Relaxed structures: ZrPt2Se6

A uniaxial stress strained ZrPt2Se6 along [1-100]. Positive strain is tensile. Indices refer to the conventional cell of the ordered crystal (P-3m1). The atoms and the rest of the lattice relaxed, so that the only stress is the imposed one.

ZrPt2Se6 (P-3m1), -2% uniaxial strain along [1-100], relaxed in PBE+D3(BJ) (VASP):
{"group": "C2/m", "cell": {"a": 6.353, "b": 3.765, "c": 16.005, "beta": 90.77}, "sites": [["Pt", "4i", 0.0006, 0, 0.8465], ["Se", "4i", 0.1658, 0.5, 0.2357], ["Se", "4i", 0.1671, 0.5, 0.9276], ["Se", "4i", 0.1674, 0.5, 0.6012], ["Zr", "2c", 0, 0, 0.5]]}

ZrPt2Se6 (P-3m1), -1% uniaxial strain along [1-100], relaxed in PBE+D3(BJ) (VASP):
{"group": "C2/m", "cell": {"a": 6.417, "b": 3.754, "c": 15.948, "beta": 90.38}, "sites": [["Pt", "4i", 0.0003, 0, 0.8468], ["Se", "4i", 0.1662, 0.5, 0.2353], ["Se", "4i", 0.1669, 0.5, 0.9277], ["Se", "4i", 0.167, 0.5, 0.6012], ["Zr", "2c", 0, 0, 0.5]]}

ZrPt2Se6 (P-3m1), +1% uniaxial strain along [1-100], relaxed in PBE+D3(BJ) (VASP):
{"group": "C2/m", "cell": {"a": 6.547, "b": 3.732, "c": 15.839, "beta": 90.35}, "sites": [["Pt", "4i", 0.0003, 0, 0.8472], ["Se", "4i", 0.1664, 0.5, 0.3988], ["Se", "4i", 0.1665, 0.5, 0.0722], ["Se", "4i", 0.1671, 0.5, 0.7655], ["Zr", "2c", 0, 0, 0.5]]}

ZrPt2Se6 (P-3m1), +2% uniaxial strain along [1-100], relaxed in PBE+D3(BJ) (VASP):
{"group": "C2/m", "cell": {"a": 6.612, "b": 3.722, "c": 15.788, "beta": 90.72}, "sites": [["Pt", "4i", 0.0007, 0, 0.8474], ["Se", "4i", 0.166, 0.5, 0.3989], ["Se", "4i", 0.166, 0.5, 0.0722], ["Se", "4i", 0.1675, 0.5, 0.7659], ["Zr", "2c", 0, 0, 0.5]]}

ZrPt2Se6 (P-3m1), +2% uniaxial strain along [1-100], other dimensions held, relaxed in PBE+D3(BJ) (VASP):
{"group": "C2/m", "cell": {"a": 6.612, "b": 3.742, "c": 15.892, "beta": 90.0}, "sites": [["Pt", "4i", 0.0019, 0, 0.1522], ["Se", "4i", 0.1665, 0.5, 0.9274], ["Se", "4i", 0.1681, 0.5, 0.6003], ["Se", "4i", 0.1704, 0.5, 0.233], ["Zr", "2c", 0, 0, 0.5]]}
